Tetragonal MoWPd6 from first principles

MoWPd6 was derived from MoFePd6 (I4mm; itself made from MnPd3 by substitution) by replacing Fe by W.

The geometry is from PBE (GPAW, 550 eV cutoff) under symmetry constraints. Single-point runs followed with PBEsol (VASP). Values from the machine-learned potential PET-OMat-S follow a separate relaxation.

Computing times, on virtual CPUs of a shared server
Method | k-points | One run
PBE (GPAW) | 11×11×11 | 21 min on 8 CPUs
PBEsol (VASP) | 11×11×11 | not given
PET-OMat-S | n/a | under 1 s on 1 CPU
One run is the wall time to compute the 8-atom cell from scratch, at fixed geometry with those k-points, plus any analysis of its bands, orbitals and charges, which differs between methods.

The density of states is a broadened average over interpolated bands, and can be 20% or more from the value at the Fermi level itself. The spins were started parallel, and another order may lie lower.

The crystal is tetragonal (I4mm). Its primitive cell in extended XYZ format, in Å:
8
Lattice="-1.9516 1.9516 8.0006 1.9516 -1.9516 8.0006 1.9516 1.9516 -8.0006" pbc="T T T"
W 0 0 2.034
Mo 0 0 13.933
Pd 0 0 6.067
Pd 0 0 9.952
Pd 1.952 0 0.031
Pd 0 1.952 0.031
Pd 1.952 0 3.978
Pd 0 1.952 3.978

Property | PBE | PET-OMat-S | PBEsol
Formation energy (eV/atom) | 0.031 | 0.013 | n/a
Spin moment per atom (μB) | 0.19 | n/a | 0.13
Volume per atom (Å³) | 15.24 | 15.20 | n/a
Bulk modulus (GPa) | n/a | 204 | n/a
Density of states at E_F (states/eV per atom) | 1.06 | n/a | 1.15

It has no band gap in PBE, and the states at the Fermi level are mainly Pd d, Mo d and W d.

At 0 K, PET-OMat-S finds no imaginary vibration in a supercell of 64 atoms. In PBE it is unstable against its elements.